Relaxed structures: La2Pd4GaAl3

A uniaxial stress strained La2Pd4GaAl3 along [001]. Positive strain is tensile. The atoms and the rest of the lattice relaxed, so that the only stress is the imposed one.

La2Pd4GaAl3 (P-4m2), relaxed in r2SCAN (our DFT code):
{"group": "P-4m2", "cell": {"a": 4.449, "c": 9.946}, "sites": [["Al", "1d", 0, 0, 0.5], ["Al", "2g", 0, 0.5, 0.8799], ["Ga", "1c", 0.5, 0.5, 0.5], ["La", "2g", 0, 0.5, 0.249], ["Pd", "1a", 0, 0, 0], ["Pd", "1b", 0.5, 0.5, 0], ["Pd", "2g", 0, 0.5, 0.6291]]}

La2Pd4GaAl3 (P-4m2), relaxed in LDA+SOC (our DFT code):
{"group": "P-4m2", "cell": {"a": 4.356, "c": 9.834}, "sites": [["Al", "1d", 0, 0, 0.5], ["Al", "2g", 0, 0.5, 0.8776], ["Ga", "1c", 0.5, 0.5, 0.5], ["La", "2g", 0, 0.5, 0.2493], ["Pd", "1a", 0, 0, 0], ["Pd", "1b", 0.5, 0.5, 0], ["Pd", "2g", 0, 0.5, 0.6286]]}

La2Pd4GaAl3 (P-4m2), relaxed in r2SCAN+SOC (our DFT code):
{"group": "P-4m2", "cell": {"a": 4.446, "c": 9.955}, "sites": [["Al", "1d", 0, 0, 0.5], ["Al", "2g", 0, 0.5, 0.8797], ["Ga", "1c", 0.5, 0.5, 0.5], ["La", "2g", 0, 0.5, 0.2492], ["Pd", "1a", 0, 0, 0], ["Pd", "1b", 0.5, 0.5, 0], ["Pd", "2g", 0, 0.5, 0.6291]]}

La2Pd4GaAl3 (P-4m2), relaxed in MS-PBEl (VASP):
{"group": "P-4m2", "cell": {"a": 4.433, "c": 9.977}, "sites": [["Al", "1d", 0, 0, 0.5], ["Al", "2g", 0, 0.5, 0.8788], ["Ga", "1c", 0.5, 0.5, 0.5], ["La", "2g", 0, 0.5, 0.2491], ["Pd", "1a", 0, 0, 0], ["Pd", "1b", 0.5, 0.5, 0], ["Pd", "2g", 0, 0.5, 0.6286]]}

La2Pd4GaAl3 (P-4m2), -1.2% uniaxial strain along [001], relaxed in r2SCAN (our DFT code):
{"group": "P-4m2", "cell": {"a": 4.473, "c": 9.827}, "sites": [["Al", "1d", 0, 0, 0.5], ["Al", "2g", 0, 0.5, 0.8805], ["Ga", "1c", 0.5, 0.5, 0.5], ["La", "2g", 0, 0.5, 0.2481], ["Pd", "1a", 0, 0, 0], ["Pd", "1b", 0.5, 0.5, 0], ["Pd", "2g", 0, 0.5, 0.628]]}

La2Pd4GaAl3 (P-4m2), -1.2% uniaxial strain along [001], relaxed in PBEsol (VASP):
{"group": "P-4m2", "cell": {"a": 4.424, "c": 9.798}, "sites": [["Al", "1d", 0, 0, 0.5], ["Al", "2g", 0, 0.5, 0.8785], ["Ga", "1c", 0.5, 0.5, 0.5], ["La", "2g", 0, 0.5, 0.2481], ["Pd", "1a", 0, 0, 0], ["Pd", "1b", 0.5, 0.5, 0], ["Pd", "2g", 0, 0.5, 0.6277]]}

La2Pd4GaAl3 (P-4m2), -1.2% uniaxial strain along [001], relaxed in LDA+SOC (our DFT code):
{"group": "P-4m2", "cell": {"a": 4.38, "c": 9.717}, "sites": [["Al", "1d", 0, 0, 0.5], ["Al", "2g", 0, 0.5, 0.8782], ["Ga", "1c", 0.5, 0.5, 0.5], ["La", "2g", 0, 0.5, 0.2484], ["Pd", "1a", 0, 0, 0], ["Pd", "1b", 0.5, 0.5, 0], ["Pd", "2g", 0, 0.5, 0.6274]]}

La2Pd4GaAl3 (P-4m2), -1.2% uniaxial strain along [001], relaxed in r2SCAN+SOC (our DFT code):
{"group": "P-4m2", "cell": {"a": 4.47, "c": 9.835}, "sites": [["Al", "1d", 0, 0, 0.5], ["Al", "2g", 0, 0.5, 0.8803], ["Ga", "1c", 0.5, 0.5, 0.5], ["La", "2g", 0, 0.5, 0.2482], ["Pd", "1a", 0, 0, 0], ["Pd", "1b", 0.5, 0.5, 0], ["Pd", "2g", 0, 0.5, 0.6281]]}

La2Pd4GaAl3 (P-4m2), -1.2% uniaxial strain along [001], relaxed in MS-PBEl (VASP):
{"group": "P-4m2", "cell": {"a": 4.458, "c": 9.856}, "sites": [["Al", "1d", 0, 0, 0.5], ["Al", "2g", 0, 0.5, 0.8796], ["Ga", "1c", 0.5, 0.5, 0.5], ["La", "2g", 0, 0.5, 0.2481], ["Pd", "1a", 0, 0, 0], ["Pd", "1b", 0.5, 0.5, 0], ["Pd", "2g", 0, 0.5, 0.6275]]}

La2Pd4GaAl3 (P-4m2), -1.2% uniaxial strain along [001], relaxed in HSE06 (our DFT code):
{"group": "P-4m2", "cell": {"a": 4.516, "c": 9.641}, "sites": [["Al", "1d", 0, 0, 0.5], ["Al", "2g", 0, 0.5, 0.8817], ["Ga", "1c", 0.5, 0.5, 0.5], ["La", "2g", 0, 0.5, 0.2464], ["Pd", "1a", 0, 0, 0], ["Pd", "1b", 0.5, 0.5, 0], ["Pd", "2g", 0, 0.5, 0.6264]]}

La2Pd4GaAl3 (P-4m2), -2.4% uniaxial strain along [001], relaxed in r2SCAN (our DFT code):
{"group": "P-4m2", "cell": {"a": 4.497, "c": 9.708}, "sites": [["Al", "1d", 0, 0, 0.5], ["Al", "2g", 0, 0.5, 0.8809], ["Ga", "1c", 0.5, 0.5, 0.5], ["La", "2g", 0, 0.5, 0.2473], ["Pd", "1a", 0, 0, 0], ["Pd", "1b", 0.5, 0.5, 0], ["Pd", "2g", 0, 0.5, 0.6268]]}

La2Pd4GaAl3 (P-4m2), -2.4% uniaxial strain along [001], relaxed in PBEsol (VASP):
{"group": "P-4m2", "cell": {"a": 4.449, "c": 9.679}, "sites": [["Al", "1d", 0, 0, 0.5], ["Al", "2g", 0, 0.5, 0.8791], ["Ga", "1c", 0.5, 0.5, 0.5], ["La", "2g", 0, 0.5, 0.2472], ["Pd", "1a", 0, 0, 0], ["Pd", "1b", 0.5, 0.5, 0], ["Pd", "2g", 0, 0.5, 0.6264]]}

La2Pd4GaAl3 (P-4m2), -2.4% uniaxial strain along [001], relaxed in LDA+SOC (our DFT code):
{"group": "P-4m2", "cell": {"a": 4.404, "c": 9.599}, "sites": [["Al", "1d", 0, 0, 0.5], ["Al", "2g", 0, 0.5, 0.8788], ["Ga", "1c", 0.5, 0.5, 0.5], ["La", "2g", 0, 0.5, 0.2475], ["Pd", "1a", 0, 0, 0], ["Pd", "1b", 0.5, 0.5, 0], ["Pd", "2g", 0, 0.5, 0.6261]]}

La2Pd4GaAl3 (P-4m2), -2.4% uniaxial strain along [001], relaxed in r2SCAN+SOC (our DFT code):
{"group": "P-4m2", "cell": {"a": 4.494, "c": 9.716}, "sites": [["Al", "1d", 0, 0, 0.5], ["Al", "2g", 0, 0.5, 0.8808], ["Ga", "1c", 0.5, 0.5, 0.5], ["La", "2g", 0, 0.5, 0.2474], ["Pd", "1a", 0, 0, 0], ["Pd", "1b", 0.5, 0.5, 0], ["Pd", "2g", 0, 0.5, 0.6269]]}

La2Pd4GaAl3 (P-4m2), -2.4% uniaxial strain along [001], relaxed in MS-PBEl (VASP):
{"group": "P-4m2", "cell": {"a": 4.482, "c": 9.737}, "sites": [["Al", "1d", 0, 0, 0.5], ["Al", "2g", 0, 0.5, 0.8802], ["Ga", "1c", 0.5, 0.5, 0.5], ["La", "2g", 0, 0.5, 0.2473], ["Pd", "1a", 0, 0, 0], ["Pd", "1b", 0.5, 0.5, 0], ["Pd", "2g", 0, 0.5, 0.6263]]}

La2Pd4GaAl3 (P-4m2), -2.4% uniaxial strain along [001], relaxed in HSE06 (our DFT code):
{"group": "P-4m2", "cell": {"a": 4.538, "c": 9.524}, "sites": [["Al", "1d", 0, 0, 0.5], ["Al", "2g", 0, 0.5, 0.8817], ["Ga", "1c", 0.5, 0.5, 0.5], ["La", "2g", 0, 0.5, 0.2459], ["Pd", "1a", 0, 0, 0], ["Pd", "1b", 0.5, 0.5, 0], ["Pd", "2g", 0, 0.5, 0.6248]]}

La2Pd4GaAl3 (P-4m2), -3.6% uniaxial strain along [001], relaxed in r2SCAN (our DFT code):
{"group": "P-4m2", "cell": {"a": 4.52, "c": 9.589}, "sites": [["Al", "1d", 0, 0, 0.5], ["Al", "2g", 0, 0.5, 0.8812], ["Ga", "1c", 0.5, 0.5, 0.5], ["La", "2g", 0, 0.5, 0.2466], ["Pd", "1a", 0, 0, 0], ["Pd", "1b", 0.5, 0.5, 0], ["Pd", "2g", 0, 0.5, 0.6254]]}

La2Pd4GaAl3 (P-4m2), -3.6% uniaxial strain along [001], relaxed in PBEsol (VASP):
{"group": "P-4m2", "cell": {"a": 4.473, "c": 9.56}, "sites": [["Al", "1d", 0, 0, 0.5], ["Al", "2g", 0, 0.5, 0.8796], ["Ga", "1c", 0.5, 0.5, 0.5], ["La", "2g", 0, 0.5, 0.2465], ["Pd", "1a", 0, 0, 0], ["Pd", "1b", 0.5, 0.5, 0], ["Pd", "2g", 0, 0.5, 0.625]]}

La2Pd4GaAl3 (P-4m2), -3.6% uniaxial strain along [001], relaxed in LDA+SOC (our DFT code):
{"group": "P-4m2", "cell": {"a": 4.428, "c": 9.481}, "sites": [["Al", "1d", 0, 0, 0.5], ["Al", "2g", 0, 0.5, 0.8792], ["Ga", "1c", 0.5, 0.5, 0.5], ["La", "2g", 0, 0.5, 0.2468], ["Pd", "1a", 0, 0, 0], ["Pd", "1b", 0.5, 0.5, 0], ["Pd", "2g", 0, 0.5, 0.6246]]}

La2Pd4GaAl3 (P-4m2), -3.6% uniaxial strain along [001], relaxed in r2SCAN+SOC (our DFT code):
{"group": "P-4m2", "cell": {"a": 4.517, "c": 9.597}, "sites": [["Al", "1d", 0, 0, 0.5], ["Al", "2g", 0, 0.5, 0.8811], ["Ga", "1c", 0.5, 0.5, 0.5], ["La", "2g", 0, 0.5, 0.2467], ["Pd", "1a", 0, 0, 0], ["Pd", "1b", 0.5, 0.5, 0], ["Pd", "2g", 0, 0.5, 0.6255]]}

La2Pd4GaAl3 (P-4m2), -3.6% uniaxial strain along [001], relaxed in MS-PBEl (VASP):
{"group": "P-4m2", "cell": {"a": 4.503, "c": 9.617}, "sites": [["Al", "1d", 0, 0, 0.5], ["Al", "2g", 0, 0.5, 0.8806], ["Ga", "1c", 0.5, 0.5, 0.5], ["La", "2g", 0, 0.5, 0.2467], ["Pd", "1a", 0, 0, 0], ["Pd", "1b", 0.5, 0.5, 0], ["Pd", "2g", 0, 0.5, 0.6249]]}

La2Pd4GaAl3 (P-4m2), -3.6% uniaxial strain along [001], relaxed in HSE06 (our DFT code):
{"group": "P-4m2", "cell": {"a": 4.56, "c": 9.407}, "sites": [["Al", "1d", 0, 0, 0.5], ["Al", "2g", 0, 0.5, 0.8815], ["Ga", "1c", 0.5, 0.5, 0.5], ["La", "2g", 0, 0.5, 0.2455], ["Pd", "1a", 0, 0, 0], ["Pd", "1b", 0.5, 0.5, 0], ["Pd", "2g", 0, 0.5, 0.6231]]}

La2Pd4GaAl3 (P-4m2), -3.6% uniaxial strain along [001], other dimensions held, relaxed in r2SCAN (our DFT code):
{"group": "P-4m2", "cell": {"a": 4.449, "c": 9.589}, "sites": [["Al", "1d", 0, 0, 0.5], ["Al", "2g", 0, 0.5, 0.8802], ["Ga", "1c", 0.5, 0.5, 0.5], ["La", "2g", 0, 0.5, 0.2477], ["Pd", "1a", 0, 0, 0], ["Pd", "1b", 0.5, 0.5, 0], ["Pd", "2g", 0, 0.5, 0.6268]]}

La2Pd4GaAl3 (P-4m2), -3.6% uniaxial strain along [001], other dimensions held, relaxed in PBEsol (VASP):
{"group": "P-4m2", "cell": {"a": 4.4, "c": 9.56}, "sites": [["Al", "1d", 0, 0, 0.5], ["Al", "2g", 0, 0.5, 0.8784], ["Ga", "1c", 0.5, 0.5, 0.5], ["La", "2g", 0, 0.5, 0.2477], ["Pd", "1a", 0, 0, 0], ["Pd", "1b", 0.5, 0.5, 0], ["Pd", "2g", 0, 0.5, 0.6264]]}

La2Pd4GaAl3 (P-4m2), -3.6% uniaxial strain along [001], other dimensions held, relaxed in LDA+SOC (our DFT code):
{"group": "P-4m2", "cell": {"a": 4.356, "c": 9.481}, "sites": [["Al", "1d", 0, 0, 0.5], ["Al", "2g", 0, 0.5, 0.8781], ["Ga", "1c", 0.5, 0.5, 0.5], ["La", "2g", 0, 0.5, 0.2479], ["Pd", "1a", 0, 0, 0], ["Pd", "1b", 0.5, 0.5, 0], ["Pd", "2g", 0, 0.5, 0.6261]]}

La2Pd4GaAl3 (P-4m2), -3.6% uniaxial strain along [001], other dimensions held, relaxed in r2SCAN+SOC (our DFT code):
{"group": "P-4m2", "cell": {"a": 4.446, "c": 9.597}, "sites": [["Al", "1d", 0, 0, 0.5], ["Al", "2g", 0, 0.5, 0.8801], ["Ga", "1c", 0.5, 0.5, 0.5], ["La", "2g", 0, 0.5, 0.2478], ["Pd", "1a", 0, 0, 0], ["Pd", "1b", 0.5, 0.5, 0], ["Pd", "2g", 0, 0.5, 0.6269]]}

La2Pd4GaAl3 (P-4m2), -3.6% uniaxial strain along [001], other dimensions held, relaxed in MS-PBEl (VASP):
{"group": "P-4m2", "cell": {"a": 4.433, "c": 9.617}, "sites": [["Al", "1d", 0, 0, 0.5], ["Al", "2g", 0, 0.5, 0.8794], ["Ga", "1c", 0.5, 0.5, 0.5], ["La", "2g", 0, 0.5, 0.2478], ["Pd", "1a", 0, 0, 0], ["Pd", "1b", 0.5, 0.5, 0], ["Pd", "2g", 0, 0.5, 0.6262]]}

La2Pd4GaAl3 (P-4m2), -3.6% uniaxial strain along [001], other dimensions held, relaxed in HSE06 (our DFT code):
{"group": "P-4m2", "cell": {"a": 4.495, "c": 9.407}, "sites": [["Al", "1d", 0, 0, 0.5], ["Al", "2g", 0, 0.5, 0.8812], ["Ga", "1c", 0.5, 0.5, 0.5], ["La", "2g", 0, 0.5, 0.2463], ["Pd", "1a", 0, 0, 0], ["Pd", "1b", 0.5, 0.5, 0], ["Pd", "2g", 0, 0.5, 0.6247]]}
